Relaxed structures: WSeS

Sheets with different numbers of (100) layers were taken from layered WSeS, stacked as in the bulk. Indices refer to the conventional cell of the ordered crystal (C2/m). On the hexagonal axes of the simpler crystal in which Se and S aren't told apart, (100) is of the type {0001}. Each sheet stands free in vacuum, and its atoms and in-plane lattice relaxed.

A sheet of WSeS (C2/m), 1 layer, relaxed in PBE+D3(BJ):
6
Lattice="3.2218 0 0 0 5.5661 0 0 0 16.457" pbc="T T F"
Se 0 3.651 6.491
S 1.611 0.868 6.696
W 0 1.795 8.227
W 1.611 4.578 8.224
S 0 3.651 9.755
Se 1.611 0.868 9.959

A sheet of WSeS (C2/m), 2 layers, relaxed in PBE+D3(BJ):
12
Lattice="3.2193 0 0 0 5.5609 0 0 0 22.7179" pbc="T T F"
Se 0 3.655 6.486
S 1.61 0.87 6.687
W 0 1.798 8.218
W 1.61 4.58 8.219
S 0 3.649 9.748
Se 1.61 0.877 9.95
Se 1.61 4.426 12.768
S 0 1.654 12.97
W 1.61 0.724 14.499
W 0 3.506 14.5
S 1.61 4.433 16.031
Se 0 1.649 16.232

A sheet of WSeS (C2/m), 3 layers, relaxed in PBE+D3(BJ):
18
Lattice="3.2184 0 0 0 5.5606 0 0 0 29.0255" pbc="T T F"
Se 0 3.659 6.471
S 1.609 0.874 6.671
W 0 1.802 8.202
W 1.609 4.584 8.204
S 0 3.653 9.733
Se 1.609 0.882 9.934
Se 1.609 4.431 12.76
S 0 1.659 12.963
W 1.609 0.727 14.492
W 0 3.513 14.491
S 1.609 4.435 16.026
Se 0 1.658 16.217
Se 1.609 0.596 19.09
S 0 3.382 19.283
W 0 1.528 20.815
W 1.609 4.304 20.819
S 1.609 0.599 22.347
Se 0 3.38 22.551
